Monoclinic YCoNb2O8 from first principles

The starting structure is that of LuCuW2O8 (P2/c), with Cu replaced by Co, W replaced by Nb, and Lu replaced by Y.

Method
VASP relaxed the atoms and the lattice in PBE+U, with PBE PAW potentials (O, Co, Y_sv, Nb_pv), a 520 eV cutoff, Gaussian smearing of 0.05 eV, U = 3.32 eV on Co d and 5×4×2 k-points along the computed cell's own vectors. r2SCAN was run once at that geometry, with no U, from the same starting spins. The spins are collinear and spin–orbit coupling is left out, so no moment has an orbital part. An atom's moment is the part within a sphere round it, so the atoms' moments needn't add up to the cell's. In a test, such moments on V to Ni lay typically 0.2 to 0.4 μB from measured ordered moments. In a test, a search of spin orders like the one below ended with antiparallel spins for three in four known antiferromagnets, and with parallel ones for seven in eight ferromagnets.

Computing times, on virtual CPUs of a shared Intel Xeon server
Method | k-points | Work | Runs | Total CPU time
PBE+U (VASP) | 5×4×2 | 1 cell of 24 atoms, relaxed | 13 | 10 h
r2SCAN (VASP) | 5×4×2 | 1 cell of 24 atoms, fixed geometry | 1 | 1.9 h
A total includes any relaxation, mostly from another method's geometry, and further runs for band edges, spin states, other properties or references, whose cells and meshes can differ.

The PBE+U formation energy is against the pure elements, each relaxed by the same method but with no U on Co. It includes the fitted corrections of Wang et al. (2021) that the Materials Project uses: −0.687 eV for each O and −1.638 eV for each Co. In a test on known compounds, such values lay typically 0.05 eV per atom from measured enthalpies, and over 0.18 in one case of ten. It doesn't show whether the crystal is stable against other compounds.

Results
Net spin moment of the 24-atom cell: PBE+U gives 0.00 μB, r2SCAN gives 0.00 μB
Formation energy: PBE+U gives −2.866 eV/atom
Volume: PBE+U gives 12.34 Å³ per atom

In PBE+U the state given has antiparallel spins that cancel, and a gap at the computed k-points. Its spins started with sizes of 4 μB on Co. The crystal was first relaxed from a start with parallel spins, and one other pattern of signs was then tried at that geometry. That lay 12 meV per atom of Co below the first state, so it was relaxed in its turn and is the one given. The first had parallel spins, with a net moment of 8.00 μB for this cell. An order that wasn't tried may lie lower. The same was done from low starting moments on Co, which ended 38 meV per atom higher, with no moment on Co. The relaxation kept the symmetry of the atoms and their starting spins. Any distortions of under 0.02 Å were then averaged out.

Structure
The crystal is monoclinic (P2/c). Its 24-atom cell in extended XYZ format, in Å:
24
Lattice="5.1192 0 0.0121 0 5.8741 0 -4.6953 0 9.8345" pbc="T T T"
O -0.177 2.06 3.485
O 2.948 2.06 1.444
O 0.601 3.814 6.361
O -2.524 3.814 8.403
O 0.044 5.344 8.719
O -1.967 5.344 6.045
O 0.38 0.53 1.128
O 2.391 0.53 3.802
O 2.162 3.503 3.764
O 0.61 3.503 1.165
O -1.738 2.371 6.083
O -0.186 2.371 8.681
O -0.141 5.169 3.935
O 0.565 0.705 5.911
O 2.912 5.169 0.994
O -2.488 0.705 8.852
Co -0.962 4.111 7.382
Co 1.386 1.763 2.465
Y -3.521 1.93 7.376
Y -1.174 3.944 2.459
Nb -1.076 1.045 4.918
Nb 1.5 4.829 4.929
Nb 3.847 1.045 0.011
Nb -3.423 4.829 9.835

Spin moments in μB, in the same order of atoms:
PBE+U: −0.16 −0.16 0.16 0.16 0.07 0.07 −0.07 −0.07 −0.04 −0.04 0.04 0.04 0.01 −0.01 0.01 −0.01 3.09 −3.09 0.00 0.00 −0.01 0.01 −0.01 0.01
r2SCAN: −0.19 −0.19 0.19 0.19 0.08 0.08 −0.08 −0.08 −0.04 −0.04 0.04 0.04 0.01 −0.01 0.01 −0.01 3.05 −3.05 0.00 0.00 −0.01 0.01 −0.01 0.01